Computed properties of Hf3Ti3CN5 (P2/m)

Hf3Ti3CN5 was built from Hf3Zr3CN5 (P2/m; itself made from HfN by substitution) by replacing Zr by Ti.

Quantum ESPRESSO relaxed the cell in PBEsol, with GBRV 1.5 ultrasoft PBEsol pseudopotentials, cutoffs of 50 Ry for the orbitals and 400 Ry for the density, and Gaussian smearing of 0.1 eV. A copy was also relaxed with the machine-learned potential PET-MAD-S 1.6.

Computing times, on virtual CPUs of a shared server
Method | k-points | One run
PBEsol (Quantum ESPRESSO) | 6×11×4 | 3.3 min on 8 CPUs
PET-MAD-S 1.6 | n/a | under 1 s on 1 CPU
One run is the wall time to compute the 12-atom cell from scratch, at fixed geometry with those k-points, plus any analysis of its bands, orbitals and charges, which differs between methods.

The formation energy's elemental references include diamond-cubic C. The density of states is a broadened average over interpolated bands, and can be 20% or more from the value at the Fermi level itself.

The crystal is monoclinic, P2/m (No. 10), with a = 5.353 Å, b = 3.114 Å, c = 7.595 Å, β = 90.1°. Its sites are C 1h (1/2, 1/2, 1/2); N 1c (0, 0, 1/2), 2m (0.325, 0, 0.167), 2n (0.155, 1/2, 0.838); Ti 2n (0.171, 1/2, 0.332), 1a (0, 0, 0); Hf 2m (0.326, 0, 0.665), 1e (1/2, 1/2, 0).

At 0 K, PET-MAD-S 1.6 finds no imaginary vibration in a supercell of 48 atoms.

Property | Method and value
Formation energy (eV/atom) | PBEsol gives −1.775, PET-MAD-S 1.6 gives −1.819
Volume per atom (Å³) | PBEsol gives 10.55, PET-MAD-S 1.6 gives 10.79
Bulk modulus (GPa) | PET-MAD-S 1.6 gives 237
Density of states within 0.4 eV of E_F (states/eV per atom) | PBEsol gives 0.37

It has no band gap in PBEsol, and the states at the Fermi level are mainly Ti d.